Relaxed structures: ZrMoN2

A uniaxial stress strained ZrMoN2 along [1-100]. Positive strain is tensile. The atoms and the rest of the lattice relaxed, so that the only stress is the imposed one.

ZrMoN2 (P-3m1), unstable to distortion according to a learned potential, relaxed in PBE (VASP):
{"group": "P-3m1", "cell": {"a": 2.972, "c": 5.846}, "sites": [["Mo", "1a", 0, 0, 0], ["N", "2d", "1/3", "2/3", 0.7631], ["Zr", "1b", 0, 0, 0.5]]}

ZrMoN2 (P-3m1), -2% uniaxial strain along [1-100], relaxed in PBE (VASP):
{"group": "C2/m", "cell": {"a": 5.045, "b": 2.989, "c": 5.868, "beta": 90.07}, "sites": [["Mo", "2a", 0, 0, 0], ["N", "4i", 0.1632, 0.5, 0.2364], ["Zr", "2c", 0, 0, 0.5]]}

ZrMoN2 (P-3m1), -1% uniaxial strain along [1-100], relaxed in PBE (VASP):
{"group": "C2/m", "cell": {"a": 5.097, "b": 2.981, "c": 5.858, "beta": 90.04}, "sites": [["Mo", "2a", 0, 0, 0], ["N", "4i", 0.165, 0.5, 0.2366], ["Zr", "2c", 0, 0, 0.5]]}

ZrMoN2 (P-3m1), +1% uniaxial strain along [1-100], relaxed in PBE (VASP):
{"group": "C2/m", "cell": {"a": 5.199, "b": 2.963, "c": 5.836, "beta": 90.04}, "sites": [["Mo", "2a", 0, 0, 0], ["N", "4i", 0.1683, 0.5, 0.763], ["Zr", "2c", 0, 0, 0.5]]}

ZrMoN2 (P-3m1), +2% uniaxial strain along [1-100], relaxed in PBE (VASP):
{"group": "C2/m", "cell": {"a": 5.251, "b": 2.957, "c": 5.825, "beta": 90.07}, "sites": [["Mo", "2a", 0, 0, 0], ["N", "4i", 0.1698, 0.5, 0.7627], ["Zr", "2c", 0, 0, 0.5]]}

ZrMoN2 (P-3m1), +2% uniaxial strain along [1-100], other dimensions held, relaxed in PBE (VASP):
{"group": "C2/m", "cell": {"a": 5.251, "b": 2.972, "c": 5.846, "beta": 90.0}, "sites": [["Mo", "2a", 0, 0, 0], ["N", "4i", 0.1691, 0.5, 0.2372], ["Zr", "2c", 0, 0, 0.5]]}
